Relaxed structures: BaSrTi2O6

In BaSrTi2O6, every Ba atom was replaced by Ca, Sn or Pb. Each began in the structure of BaSrTi2O6, and the atoms and the lattice relaxed within its symmetry.

SnSrTi2O6 (Fm-3m), unstable to distortion according to a learned potential, relaxed in r2SCAN (VASP):
{"group": "Fm-3m", "cell": {"a": 7.834}, "sites": [["O", "24d", 0, 0.25, 0.25], ["Sn", "4a", 0, 0, 0], ["Sr", "4b", 0, 0, 0.5], ["Ti", "8c", 0.25, 0.25, 0.25]]}

PbSrTi2O6 (Fm-3m), unstable to distortion according to a learned potential, relaxed in r2SCAN (VASP):
{"group": "Fm-3m", "cell": {"a": 7.854}, "sites": [["O", "24d", 0, 0.25, 0.25], ["Pb", "4a", 0, 0, 0], ["Sr", "4b", 0, 0, 0.5], ["Ti", "8c", 0.25, 0.25, 0.25]]}

PbSrTi2O6 (Fm-3m), held on the lattice of BaSrTi2O6, relaxed in r2SCAN (VASP):
{"group": "Fm-3m", "cell": {"a": 7.915}, "sites": [["O", "24d", 0, 0.25, 0.25], ["Pb", "4a", 0, 0, 0], ["Sr", "4b", 0, 0, 0.5], ["Ti", "8c", 0.25, 0.25, 0.25]]}
